Computed properties of Hf2VC3 (P21/m)

This crystal was derived from Hf2VC3 (P2/m; itself made from HfC by substitution) by rearranging the V and Hf atoms into a pattern of space group P21/m.

How was it computed?
The geometry is from r2SCAN (VASP, 520 eV cutoff) under symmetry constraints. Values from PBE (VASP) and the machine-learned potential PET-OMat-S follow a separate relaxation.

Computing times, on virtual CPUs of a shared server
Method | k-points | One run
r2SCAN (VASP) | 6×10×4 | not given
r2SCAN (GPAW) | 6×10×4 | 6 min on 8 CPUs
PBE (VASP) | 6×10×4 | not given
rSCAN (VASP) | 6×10×4 | not given
PET-OMat-S | n/a | under 1 s on 1 CPU
One run is the wall time to compute the 12-atom cell from scratch, at fixed geometry with those k-points, plus any analysis of its bands, orbitals and charges, which differs between methods.

The density of states is a broadened average over interpolated bands, and can be 20% or more from the value at the Fermi level itself. The formation energy's elemental references include diamond-cubic C. The k-mesh alone can make changes of about 3% in the density of states, so its trend here is hardly resolved.

Where are the atoms?
data_Hf2VC3
_symmetry_space_group_name_H-M 'P21/m'
_symmetry_Int_Tables_number 11
_cell_length_a 5.489
_cell_length_b 3.175
_cell_length_c 7.753
_cell_angle_alpha 90
_cell_angle_beta 90.1
_cell_angle_gamma 90
loop_
_atom_site_label
_atom_site_fract_x
_atom_site_fract_y
_atom_site_fract_z
C1 0.4082 0.25 0.1726
C2 0.0749 0.25 0.822
C3 0.2284 0.75 0.4967
V1 0.0777 0.25 0.3397
Hf1 0.7526 0.25 0.0013
Hf2 0.4155 0.25 0.6618

What does the calculation predict?
Method | Formation energy (eV/atom) | Volume per atom (Å³) | Bulk modulus (GPa) | Density of states within 0.4 eV of E_F (states/eV per atom)
r2SCAN | −0.894 | 11.26 | n/a | 0.31
PBE | −0.753 | 11.35 | n/a | 0.34
PET-OMat-S | −0.749 | 11.35 | 244 | n/a

It has no band gap in r2SCAN, and the states at the Fermi level are mainly V d.

What is known of its stability?
At 0 K, PET-OMat-S finds no imaginary vibration in a supercell of 24 atoms. In r2SCAN another ordering, of space group C2/m, lies 14 meV/atom lower.